Relaxed structures: V4GaS8

Biaxial strain was applied to V4GaS8 in the (001) plane. Positive strain is tensile. The atoms and the rest of the lattice relaxed, so that the only stress is the imposed one.

V4GaS8 (F-43m), relaxed in r2SCAN (VASP):
{"group": "F-43m", "cell": {"a": 9.635}, "sites": [["Ga", "4a", 0, 0, 0], ["S", "16e", 0.1285, 0.1285, 0.6285], ["S", "16e", 0.1362, 0.1362, 0.1362], ["V", "16e", 0.104, 0.104, 0.396]]}

V4GaS8 (F-43m), -1.5% biaxial strain in the (001) plane, relaxed in r2SCAN (VASP):
{"group": "I-4m2", "cell": {"a": 6.711, "c": 9.753}, "sites": [["Ga", "2a", 0, 0, 0], ["S", "8i", 0, 0.2619, 0.3738], ["S", "8i", 0, 0.2703, 0.8615], ["V", "8i", 0, 0.2087, 0.6036]]}

V4GaS8 (F-43m), -1.5% biaxial strain in the (001) plane, relaxed in PBEsol (VASP):
{"group": "I-4m2", "cell": {"a": 6.622, "c": 9.625}, "sites": [["Ga", "2a", 0, 0, 0], ["S", "8i", 0, 0.2661, 0.3719], ["S", "8i", 0, 0.2725, 0.86], ["V", "8i", 0, 0.2084, 0.6036]]}

V4GaS8 (F-43m), -0.75% biaxial strain in the (001) plane, relaxed in r2SCAN (VASP):
{"group": "I-4m2", "cell": {"a": 6.762, "c": 9.694}, "sites": [["Ga", "2a", 0, 0, 0], ["S", "8i", 0, 0.2595, 0.3726], ["S", "8i", 0, 0.2714, 0.8626], ["V", "8i", 0, 0.2083, 0.6038]]}

V4GaS8 (F-43m), -0.75% biaxial strain in the (001) plane, relaxed in PBEsol (VASP):
{"group": "I-4m2", "cell": {"a": 6.672, "c": 9.566}, "sites": [["Ga", "2a", 0, 0, 0], ["S", "8i", 0, 0.2636, 0.3707], ["S", "8i", 0, 0.2737, 0.8612], ["V", "8i", 0, 0.2081, 0.6037]]}

V4GaS8 (F-43m), +0.75% biaxial strain in the (001) plane, relaxed in r2SCAN (VASP):
{"group": "I-4m2", "cell": {"a": 6.864, "c": 9.576}, "sites": [["Ga", "2a", 0, 0, 0], ["S", "8i", 0, 0.2547, 0.6298], ["S", "8i", 0, 0.2735, 0.1351], ["V", "8i", 0, 0.2077, 0.3958]]}

V4GaS8 (F-43m), +0.75% biaxial strain in the (001) plane, relaxed in PBEsol (VASP):
{"group": "I-4m2", "cell": {"a": 6.773, "c": 9.448}, "sites": [["Ga", "2a", 0, 0, 0], ["S", "8i", 0, 0.2587, 0.3682], ["S", "8i", 0, 0.2762, 0.8638], ["V", "8i", 0, 0.2075, 0.6041]]}

V4GaS8 (F-43m), +1.5% biaxial strain in the (001) plane, relaxed in r2SCAN (VASP):
{"group": "I-4m2", "cell": {"a": 6.915, "c": 9.515}, "sites": [["Ga", "2a", 0, 0, 0], ["S", "8i", 0, 0.2523, 0.369], ["S", "8i", 0, 0.2744, 0.8661], ["V", "8i", 0, 0.2073, 0.6044]]}

V4GaS8 (F-43m), +1.5% biaxial strain in the (001) plane, relaxed in PBEsol (VASP):
{"group": "I-4m2", "cell": {"a": 6.823, "c": 9.387}, "sites": [["Ga", "2a", 0, 0, 0], ["S", "8i", 0, 0.2562, 0.3668], ["S", "8i", 0, 0.2774, 0.8651], ["V", "8i", 0, 0.2072, 0.6042]]}

V4GaS8 (F-43m), +1.5% biaxial strain in the (001) plane, other dimensions held, relaxed in r2SCAN (VASP):
{"group": "I-4m2", "cell": {"a": 6.915, "c": 9.635}, "sites": [["Ga", "2a", 0, 0, 0], ["S", "8i", 0, 0.2527, 0.3711], ["S", "8i", 0, 0.2733, 0.865], ["V", "8i", 0, 0.2073, 0.6041]]}

V4GaS8 (F-43m), +1.5% biaxial strain in the (001) plane, other dimensions held, relaxed in PBEsol (VASP):
{"group": "I-4m2", "cell": {"a": 6.823, "c": 9.507}, "sites": [["Ga", "2a", 0, 0, 0], ["S", "8i", 0, 0.2566, 0.369], ["S", "8i", 0, 0.2761, 0.8639], ["V", "8i", 0, 0.2072, 0.604]]}
